Relaxed structures: ZnS

Films of ZnS with (11-20) faces were cut to different thicknesses. Each has the bulk's composition, and bare surfaces. The in-plane lattice was held at the bulk's, and all atoms relaxed.

The (11-20) surface of ZnS (P63mc), 3.8 Å film, relaxed in PBE (VASP):
8
Lattice="6.3073 0 0 0 6.662 0 0 0 14.9231" pbc="T T F"
S 4.058 1.083 6.375
S 0.904 5.579 6.375
Zn 6.191 0.812 7.123
Zn 3.038 5.85 7.123
Zn 3.038 2.519 7.8
Zn 6.191 4.143 7.8
S 0.904 2.248 8.549
S 4.058 4.414 8.549

The (11-20) surface of ZnS (P63mc), 5.8 Å film, relaxed in PBE (VASP):
12
Lattice="6.3073 0 0 0 6.662 0 0 0 16.8463" pbc="T T F"
S 3.989 1.221 6.388
S 0.835 5.441 6.388
Zn 6.155 0.764 6.864
Zn 3.001 5.898 6.864
S 0.869 2.192 8.423
Zn 3.284 2.196 8.423
Zn 0.13 4.466 8.423
S 4.022 4.47 8.423
Zn 6.155 0.764 9.982
Zn 3.001 5.898 9.982
S 3.989 1.221 10.458
S 0.835 5.441 10.458

The (11-20) surface of ZnS (P63mc), 7.7 Å film, relaxed in PBE (VASP):
16
Lattice="6.3073 0 0 0 6.662 0 0 0 18.7694" pbc="T T F"
S 3.98 1.184 6.367
S 0.826 5.478 6.367
Zn 6.128 0.765 6.948
Zn 2.975 5.897 6.948
Zn 3.234 2.217 8.309
Zn 0.08 4.445 8.309
S 0.849 2.203 8.449
S 4.003 4.459 8.449
S 4.003 1.128 10.32
S 0.849 5.534 10.32
Zn 0.08 1.114 10.461
Zn 3.234 5.548 10.461
Zn 2.975 2.566 11.821
Zn 6.128 4.096 11.821
S 0.826 2.147 12.402
S 3.98 4.515 12.402
